Relaxed structures: Ti2PtNiAl2

Films of Ti2PtNiAl2 with (11-20) faces were cut to different thicknesses. Each has the bulk's composition, and bare surfaces. The in-plane lattice was held at the bulk's, and all atoms relaxed.

Ti2PtNiAl2 (P-6m2), relaxed in r2SCAN+rVV10:
{"group": "P-6m2", "cell": {"a": 4.331, "c": 5.341}, "sites": [["Al", "1c", "1/3", "2/3", 0], ["Al", "1f", "2/3", "1/3", 0.5], ["Ni", "1e", "2/3", "1/3", 0], ["Pt", "1d", "1/3", "2/3", 0.5], ["Ti", "2g", 0, 0, 0.2449]]}

The (11-20) surface of Ti2PtNiAl2 (P-6m2), 4.3 Å film, relaxed in r2SCAN:
12
Lattice="5.3607 0 0 0 7.5158 0 0 0 15.1676" pbc="T T F"
Al 2.68 6.192 6.231
Al 0 1.29 6.263
Pt 2.68 1.343 6.458
Ni 0 6.23 6.62
Ti 1.327 3.746 6.782
Ti 4.033 3.746 6.782
Ti 1.327 7.504 8.386
Ti 4.033 7.504 8.386
Ni 0 2.473 8.548
Pt 2.68 5.101 8.709
Al 2.68 2.434 8.937
Al 0 5.048 8.905

The (11-20) surface of Ti2PtNiAl2 (P-6m2), 4.3 Å film, relaxed in PBEsol:
12
Lattice="5.282 0 0 0 7.5088 0 0 0 15.1676" pbc="T T F"
Al 2.641 6.229 6.232
Al 0 1.25 6.262
Pt 2.641 1.358 6.495
Ni 0 6.184 6.644
Ti 1.307 3.753 6.741
Ti 3.975 3.753 6.741
Ti 1.307 7.507 8.426
Ti 3.975 7.507 8.426
Ni 0 2.429 8.524
Pt 2.641 5.112 8.673
Al 2.641 2.474 8.935
Al 0 5.005 8.905

The (11-20) surface of Ti2PtNiAl2 (P-6m2), 4.3 Å film, relaxed in r2SCAN+rVV10:
12
Lattice="5.3419 0 0 0 7.5006 0 0 0 15.1676" pbc="T T F"
Al 2.671 6.191 6.223
Al 0 1.277 6.255
Pt 2.671 1.345 6.47
Ni 0 6.206 6.628
Ti 1.322 3.741 6.773
Ti 4.02 3.741 6.773
Ti 1.322 7.492 8.395
Ti 4.02 7.492 8.395
Ni 0 2.456 8.54
Pt 2.671 5.095 8.698
Al 2.671 2.441 8.945
Al 0 5.027 8.913

The (11-20) surface of Ti2PtNiAl2 (P-6m2), 6.5 Å film, relaxed in r2SCAN:
18
Lattice="5.3607 0 0 0 7.5158 0 0 0 17.3352" pbc="T T F"
Al 2.68 6.309 6.28
Al 0 1.211 6.422
Ti 1.321 3.784 6.523
Ti 4.039 3.784 6.523
Pt 2.68 1.336 6.579
Ni 0 6.191 6.697
Ni 0 2.454 8.668
Al 2.68 2.547 8.668
Al 0 4.907 8.668
Pt 2.68 5.07 8.668
Ti 1.296 7.473 8.668
Ti 4.065 7.473 8.668
Ni 0 6.191 10.638
Pt 2.68 1.336 10.756
Ti 1.321 3.784 10.812
Ti 4.039 3.784 10.812
Al 0 1.211 10.913
Al 2.68 6.309 11.055

The (11-20) surface of Ti2PtNiAl2 (P-6m2), 6.5 Å film, relaxed in PBEsol:
18
Lattice="5.282 0 0 0 7.5088 0 0 0 17.3352" pbc="T T F"
Al 2.641 6.302 6.278
Al 0 1.204 6.412
Ti 1.303 3.779 6.534
Ti 3.979 3.779 6.534
Pt 2.641 1.332 6.574
Ni 0 6.184 6.69
Ni 0 2.461 8.668
Al 2.641 2.541 8.668
Al 0 4.915 8.668
Pt 2.641 5.066 8.668
Ti 1.281 7.473 8.668
Ti 4.001 7.473 8.668
Ni 0 6.184 10.645
Pt 2.641 1.332 10.761
Ti 1.303 3.779 10.801
Ti 3.979 3.779 10.801
Al 0 1.204 10.923
Al 2.641 6.302 11.057

The (11-20) surface of Ti2PtNiAl2 (P-6m2), 6.5 Å film, relaxed in r2SCAN+rVV10:
18
Lattice="5.3419 0 0 0 7.5006 0 0 0 17.3352" pbc="T T F"
Al 2.671 6.299 6.276
Al 0 1.204 6.415
Ti 1.317 3.777 6.523
Ti 4.025 3.777 6.523
Pt 2.671 1.336 6.584
Ni 0 6.174 6.7
Ni 0 2.444 8.668
Al 2.671 2.547 8.668
Al 0 4.894 8.668
Pt 2.671 5.065 8.668
Ti 1.292 7.461 8.668
Ti 4.05 7.461 8.668
Ni 0 6.174 10.635
Pt 2.671 1.336 10.751
Ti 1.317 3.777 10.812
Ti 4.025 3.777 10.812
Al 0 1.204 10.92
Al 2.671 6.299 11.059

The (11-20) surface of Ti2PtNiAl2 (P-6m2), 8.7 Å film, relaxed in r2SCAN:
24
Lattice="5.3607 0 0 0 7.5158 0 0 0 19.5028" pbc="T T F"
Al 2.68 6.283 6.253
Al 0 1.251 6.384
Pt 2.68 1.347 6.542
Ti 1.319 3.793 6.587
Ti 4.042 3.793 6.587
Ni 0 6.173 6.697
Ti 1.304 7.488 8.559
Ti 4.057 7.488 8.559
Ni 0 2.489 8.679
Al 2.68 2.523 8.697
Pt 2.68 5.03 8.682
Al 0 4.952 8.77
Al 0 1.195 10.733
Pt 2.68 1.272 10.821
Ni 0 6.247 10.823
Al 2.68 6.281 10.805
Ti 1.304 3.73 10.944
Ti 4.057 3.73 10.944
Ni 0 2.415 12.806
Ti 1.319 0.036 12.916
Ti 4.042 0.036 12.916
Pt 2.68 5.104 12.961
Al 0 5.009 13.119
Al 2.68 2.525 13.25

The (11-20) surface of Ti2PtNiAl2 (P-6m2), 8.7 Å film, relaxed in PBEsol:
24
Lattice="5.282 0 0 0 7.5088 0 0 0 19.5028" pbc="T T F"
Al 2.641 6.287 6.248
Al 0 1.228 6.371
Pt 2.641 1.351 6.546
Ti 1.3 3.783 6.592
Ti 3.982 3.783 6.592
Ni 0 6.155 6.699
Ti 1.287 7.489 8.569
Ti 3.995 7.489 8.569
Ni 0 2.487 8.666
Al 2.641 2.524 8.704
Pt 2.641 5.033 8.667
Al 0 4.953 8.772
Al 0 1.198 10.731
Pt 2.641 1.279 10.836
Ni 0 6.241 10.836
Al 2.641 6.278 10.799
Ti 1.287 3.735 10.934
Ti 3.995 3.735 10.934
Ni 0 2.401 12.804
Ti 1.3 0.029 12.911
Ti 3.982 0.029 12.911
Pt 2.641 5.105 12.956
Al 0 4.982 13.132
Al 2.641 2.532 13.254

The (11-20) surface of Ti2PtNiAl2 (P-6m2), 8.7 Å film, relaxed in r2SCAN+rVV10:
24
Lattice="5.3419 0 0 0 7.5006 0 0 0 19.5028" pbc="T T F"
Al 2.671 6.275 6.249
Al 0 1.24 6.377
Pt 2.671 1.346 6.551
Ti 1.314 3.785 6.589
Ti 4.027 3.785 6.589
Ni 0 6.156 6.703
Ti 1.3 7.475 8.563
Ti 4.042 7.475 8.563
Ni 0 2.481 8.677
Al 2.671 2.521 8.702
Pt 2.671 5.023 8.679
Al 0 4.942 8.772
Al 0 1.191 10.731
Pt 2.671 1.273 10.823
Ni 0 6.232 10.826
Al 2.671 6.271 10.801
Ti 1.3 3.725 10.939
Ti 4.042 3.725 10.939
Ni 0 2.406 12.8
Ti 1.314 0.034 12.914
Ti 4.027 0.034 12.914
Pt 2.671 5.096 12.952
Al 0 4.991 13.125
Al 2.671 2.524 13.254
